Relaxed structures: TiN

In TiN, one N atom in 16 was replaced by C, O or F. All runs used one cell of 32 atoms, in which the atoms and the lattice relaxed.

O substituting for N in TiN (Fm-3m), 1 in 16, relaxed in PBEsol (Quantum ESPRESSO):
{"group": "Im-3m", "cell": {"a": 8.418}, "sites": [["N", "6b", 0, 0, 0.5], ["N", "24h", 0, 0.2489, 0.2489], ["O", "2a", 0, 0, 0], ["Ti", "8c", 0.25, 0.25, 0.25], ["Ti", "12d", 0, 0.25, 0.5], ["Ti", "12e", 0, 0, 0.2614]]}

F substituting for N in TiN (Fm-3m), 1 in 16, relaxed in PBEsol (Quantum ESPRESSO):
{"group": "Im-3m", "cell": {"a": 8.452}, "sites": [["F", "2a", 0, 0, 0], ["N", "6b", 0, 0, 0.5], ["N", "24h", 0, 0.2474, 0.2474], ["Ti", "8c", 0.25, 0.25, 0.25], ["Ti", "12d", 0, 0.25, 0.5], ["Ti", "12e", 0, 0, 0.272]]}
